Relaxed structures from a DFT study of S on O's site in HfSiO4 (I41/amd)

They can include metastable forms and reference structures, such as a clean host or a free molecule. Learned potentials proposed many of the starting structures, and made any amorphous part.

A periodic cell (Hf16O63SSi16, charge -1, net moment 1 μB), relaxed in DD-RSH-CAM:
96
Lattice="6.5812 -6.5812 5.9708 6.5812 6.5812 5.9708 -6.5812 -6.5812 5.9708" pbc="T T T"
O -1.222 -1.795 2.681
O 1.221 -1.795 2.681
Si 0 -1.698 3.727
Hf 3.272 1.653 3.752
O 3.305 -2.846 4.145
O 3.263 -0.435 4.136
O 0 -2.884 4.833
O 0 -0.466 4.781
Hf 0 -4.995 5.22
Si 3.283 -1.638 5.211
O -4.472 -4.883 5.592
O 4.472 -4.882 5.592
O 4.505 1.646 5.644
O -2.082 -4.949 5.657
O 2.081 -4.949 5.657
O 2.097 1.615 5.702
O 2.086 -1.65 6.292
O 4.495 -1.605 6.269
Si -3.311 -4.931 6.712
Si 3.311 -4.931 6.712
Hf 0 -1.679 6.7
Hf 6.581 -1.575 6.656
Si 3.312 1.638 6.739
Hf 6.581 4.78 6.676
O 6.582 -3.573 7.005
O 0 -6.142 7.117
O 0 -3.741 7.137
O 6.582 0.443 7.114
O 6.582 2.788 7.125
S 6.58 -6.095 7.327
O -3.324 -6.134 7.79
O 3.324 -6.134 7.79
O -3.32 -3.724 7.785
O 3.32 -3.724 7.785
O 3.316 0.436 7.809
O 3.304 2.845 7.806
Hf -3.313 -8.227 8.201
Hf 3.313 -8.227 8.201
Si 0 -4.943 8.202
Hf 3.302 -1.638 8.204
Si 6.581 1.606 8.223
Si 6.581 -4.283 8.483
O -1.216 -8.197 8.601
O 1.216 -8.196 8.601
O -1.207 -1.666 8.607
O 1.207 -1.666 8.607
O 5.346 -1.558 8.61
O 7.817 -1.557 8.61
O -1.209 -4.947 9.27
O 1.209 -4.947 9.271
O 5.378 1.623 9.291
O 7.785 1.623 9.291
O 5.343 -4.755 9.457
O 7.819 -4.755 9.457
Si 0 -8.201 9.651
Hf 3.31 -4.928 9.721
Si 6.581 -1.778 9.658
Si 0 -1.65 9.677
Hf 3.294 1.647 9.713
Hf 9.869 1.647 9.713
O 3.276 -9.427 10.116
O 3.318 -7.016 10.107
O 3.286 -2.845 10.115
O 9.876 -2.845 10.115
O 3.26 -0.435 10.132
O 9.903 -0.435 10.132
O 0 -9.399 10.706
O 0 -6.998 10.735
O 0 -2.886 10.733
O 0 -0.462 10.747
O 6.581 -0.498 10.742
O 6.581 -2.84 10.911
Hf 0 -11.468 11.147
Si 3.298 -8.219 11.182
Hf -0.001 -4.951 11.165
Si 3.283 -1.647 11.193
Si 9.879 -1.647 11.193
Hf 6.581 -4.949 11.265
O 2.077 -4.936 11.615
O 4.484 -4.967 11.673
O 2.086 -8.186 12.24
O 4.495 -8.231 12.262
O 2.08 -1.709 12.262
O 11.083 -1.709 12.262
O 4.478 -1.633 12.274
O 8.685 -1.633 12.274
Si 3.269 -4.943 12.71
Hf 6.581 -1.64 12.661
O 6.581 -6.171 13.112
O 6.581 -3.744 13.14
O 3.265 -6.145 13.78
O 3.276 -3.737 13.777
Hf 3.28 -8.22 14.175
Si 6.581 -4.962 14.183
O 5.367 -4.958 15.236
O 7.795 -4.958 15.237

A periodic cell (Hf16O63SSi16, charge -2), relaxed in DD-RSH-CAM:
96
Lattice="6.5812 -6.5812 5.9708 6.5812 6.5812 5.9708 -6.5812 -6.5812 5.9708" pbc="T T T"
O -1.225 -1.801 2.686
O 1.224 -1.801 2.686
Si 0 -1.719 3.73
Hf 3.249 1.655 3.751
O 3.301 -2.849 4.141
O 3.255 -0.434 4.132
O 0 -2.913 4.826
O 0 -0.494 4.795
Hf 0 -5.073 5.196
Si 3.278 -1.639 5.203
O -4.465 -4.881 5.594
O 4.465 -4.88 5.594
O 4.5 1.655 5.64
O -2.079 -4.958 5.656
O 2.079 -4.958 5.656
O 2.096 1.611 5.709
O 4.494 -1.601 6.25
O 2.087 -1.654 6.287
Si -3.308 -4.929 6.714
Si 3.308 -4.929 6.714
Hf 0 -1.701 6.696
Hf 6.581 -1.563 6.656
Si 3.312 1.645 6.739
Hf 6.581 4.816 6.669
O 6.584 -3.579 6.984
O 0 -6.149 7.116
O 0 -3.746 7.139
O 6.581 0.47 7.076
O 6.581 2.805 7.13
S 6.58 -6.08 7.369
O -3.321 -6.131 7.791
O 3.32 -6.132 7.791
O -3.329 -3.72 7.784
O 3.328 -3.72 7.784
O 3.303 0.444 7.806
O 3.304 2.849 7.807
Hf -3.315 -8.224 8.197
Hf 3.314 -8.224 8.198
Si 0 -4.947 8.2
Hf 3.323 -1.624 8.197
Si 6.581 1.608 8.21
O -1.223 -8.194 8.608
O 1.222 -8.194 8.608
Si 6.582 -4.064 8.576
O -1.211 -1.671 8.607
O 1.211 -1.671 8.607
O 5.324 -1.446 8.576
O 7.839 -1.446 8.576
O -1.212 -4.948 9.267
O 1.211 -4.948 9.267
O 5.376 1.608 9.278
O 7.787 1.609 9.278
O 5.347 -4.776 9.465
O 7.816 -4.777 9.465
Si 0 -8.204 9.65
Si 6.581 -1.951 9.575
Hf 3.333 -4.926 9.721
Si 0 -1.653 9.669
Hf 3.29 1.645 9.713
Hf 9.873 1.645 9.713
O 3.28 -9.43 10.113
O 3.327 -7.015 10.102
O 3.313 -2.838 10.112
O 9.85 -2.838 10.111
O 3.248 -0.429 10.137
O 9.915 -0.429 10.137
O -0.001 -9.402 10.7
O -0.001 -6.995 10.73
O 0 -2.887 10.724
O 6.581 -0.562 10.731
O 0 -0.466 10.744
O 6.581 -2.869 10.999
Hf 0 -11.476 11.182
Si 3.303 -8.22 11.174
Hf 0 -4.939 11.163
Si 3.287 -1.643 11.192
Si 9.875 -1.643 11.192
Hf 6.581 -4.962 11.277
O 2.081 -4.926 11.611
O 4.485 -4.97 11.68
O 2.088 -8.181 12.221
O 4.494 -8.236 12.258
O 2.081 -1.713 12.256
O 11.081 -1.714 12.257
O 4.467 -1.624 12.285
O 8.695 -1.624 12.285
Hf 6.581 -1.652 12.65
Si 3.269 -4.936 12.71
O 6.581 -6.186 13.125
O 6.581 -3.758 13.183
O 3.278 -6.137 13.777
O 3.276 -3.732 13.777
Hf 3.259 -8.206 14.167
Si 6.581 -4.983 14.204
O 5.362 -4.98 15.252
O 7.8 -4.98 15.252
